Cs2KOBr (P4/mmm)

This crystal was derived from Cs2KOI (P4/mmm) by replacing I by Br.

How was it computed?
We optimised the atoms and lattice with plane-wave HSE06 in VASP, keeping the symmetry. For comparison we relaxed it with r2SCAN (VASP) and the machine-learned potential SevenNet-l3i5.

Computing times, on virtual CPUs of a shared Intel Xeon server
Method | k-points | One run
HSE06 (VASP) | 4×4×4 | 4.9 min on 12 CPUs
r2SCAN (VASP) | 5×5×5 | 2.1 min on 1 CPU
r2SCAN+D4 (VASP) | 5×5×5 | 2.2 min on 1 CPU
MN12-SX (VASP) | 3×3×3 | 12 min on 1 CPU
SevenNet-l3i5 | n/a | under 1 s on 1 CPU
One run is the wall time to compute the 5-atom cell from scratch, at fixed geometry with those k-points, plus any analysis of its bands, orbitals and charges, which differs between methods. Semilocal runs correct the energies, forces and stresses of HSE06 (VASP) for a coarse k-mesh, and a single run's time leaves them out.

A machine-learned potential finds that this structure, once disturbed, distorts and gains at least 15 meV per atom. The formation energy's elemental references include the Br2 molecule. A review of the runs doubts the band gap from MN12-SX (VASP), as the run may have ended in a false, metastable or unconverged electronic or spin state.

Where are the atoms?
The crystal is tetragonal (P4/mmm). Its primitive cell in fractional coordinates:
a, b, c = 5.875, 5.875, 5.205 Å; α, β, γ = 90°, 90°, 90°
O 0 0 0.5
K 0 0 0
Br 0.5 0.5 0
Cs 0 0.5 0.5
Cs 0.5 0 0.5

Cs has 4 Br at 3.92 and 2 O at 2.94 Å.

What does the calculation predict?
Property | HSE06 | r2SCAN | SevenNet-l3i5
Band gap (eV) | 1.53 | 0.76 | n/a
Formation energy (eV/atom) | −1.332 | −1.504 | −1.328
Volume per atom (Å³) | 35.93 | 35.53 | 37.31
Bulk modulus (GPa) | n/a | n/a | 16
Harmonic-mean electron mass (m_e) | n/a | 0.398 | n/a
Harmonic-mean hole mass (m_e) | n/a | 0.96 | n/a

In HSE06 the gap is direct; the valence edge is mainly O p; the conduction edge is mainly Cs s, Br s and K s. vdW-DF3-opt1 typically makes a semiconductor's gap 1.2 eV too narrow. VdW-DF3-opt1 in the program Quantum ESPRESSO disagrees on the band gap, giving 0.33 eV.

What is known of its stability?
At 0 K, PBEsol in the program VASP finds it unstable, with imaginary vibration at the zone centre (down to 25i cm⁻¹).